Relaxed structures: ScZn2

Films of ScZn2 with (001) faces were cut to different thicknesses. Each has the bulk's composition, and bare surfaces. The in-plane lattice was held at the bulk's, and all atoms relaxed.

The (001) surface of ScZn2 (I41/amd), 5.9 Å film, relaxed in PBE (VASP):
6
Lattice="4.2453 0 0 0 4.2453 0 0 0 16.6611" pbc="T T F"
Sc 2.123 2.123 6.393
Zn 0 0 6.705
Zn 2.123 0 8.331
Zn 0 2.123 8.331
Zn 2.123 2.123 9.956
Sc 0 0 10.269

The (001) surface of ScZn2 (I41/amd), 11.8 Å film, relaxed in PBE (VASP):
12
Lattice="4.2453 0 0 0 4.2453 0 0 0 22.5505" pbc="T T F"
Sc 2.123 2.123 6.461
Zn 0 0 6.727
Zn 0 2.123 8.313
Zn 2.123 0 8.377
Sc 0 0 10.201
Zn 2.123 2.123 10.164
Sc 2.123 0 12.35
Zn 0 2.123 12.386
Zn 0 0 14.173
Zn 2.123 2.123 14.237
Zn 2.123 0 15.824
Sc 0 2.123 16.09

The (001) surface of ScZn2 (I41/amd), 17.7 Å film, relaxed in PBE (VASP):
18
Lattice="4.2453 0 0 0 4.2453 0 0 0 28.4399" pbc="T T F"
Sc 2.123 2.123 6.485
Zn 0 0 6.744
Zn 0 2.123 8.334
Zn 2.123 0 8.399
Sc 0 0 10.223
Zn 2.123 2.123 10.185
Sc 2.123 0 12.414
Zn 0 2.123 12.428
Zn 0 0 14.22
Zn 2.123 2.123 14.22
Zn 2.123 0 16.012
Sc 0 2.123 16.025
Sc 0 0 18.217
Zn 2.123 2.123 18.255
Zn 0 2.123 20.041
Zn 2.123 0 20.106
Zn 0 0 21.696
Sc 2.123 2.123 21.955
